Computed properties of AgAuSb (P4/nmm)

AgAuSb was derived from LiAuSb (F-43m) by rearranging the Li and Au atoms into a pattern of space group P4/nmm, then replacing Li by Mn, then replacing Mn by Ag.

The DFT code relaxed the cell in LDA, with the DFT code's soft PAW datasets, plane waves to 420 eV, Gaussian smearing of 0.1 eV. A copy was also relaxed with the machine-learned potential PET-OMat-S.

Computing times, on virtual CPUs of a shared Intel Xeon (Granite Rapids) server
Method | k-points | One run
LDA | 7×7×3 | 1.9 min on 1 CPU
r2SCAN | 7×7×3 | 61 s on 1 CPU
PET-OMat-S | n/a | under 1 s on 1 CPU
One run is the wall time to compute the 12-atom cell from scratch, at fixed geometry with those k-points, plus any analysis of its bands, orbitals and charges, which differs between methods.

A machine-learned potential finds that this structure, once disturbed, distorts and gains at least 28 meV per atom. The density of states is a broadened average over interpolated bands, and can be 20% or more from the value at the Fermi level itself.

The crystal is tetragonal (P4/nmm). Its 12-atom cell in POSCAR format:
AgAuSb
1.0
2.3079 -3.2638 -2.3079
2.3079 3.2638 -2.3079
8.637 0 8.637
Ag Au Sb
4 4 4
Direct
0 0 0
0.5 0.5 0
0 0 0.5
0.5 0.5 0.5
0.5 0.5 0.25
0 0 0.25
0.5 0.5 0.75
0 0 0.75
0.5 0 0.1268
0 0.5 0.3732
0.5 0 0.6268
0 0.5 0.8732

Property | LDA | PET-OMat-S
Formation energy (eV/atom) | 0.134 | 0.066
Volume per atom (Å³) | 21.69 | 23.76
Density of states within 0.4 eV of E_F (states/eV per atom) | 0.36 | n/a

It has no band gap in LDA.

At 0 K, LDA finds it unstable, with imaginary vibration at the zone centre (down to 49i cm⁻¹). In LDA it is unstable against its elements.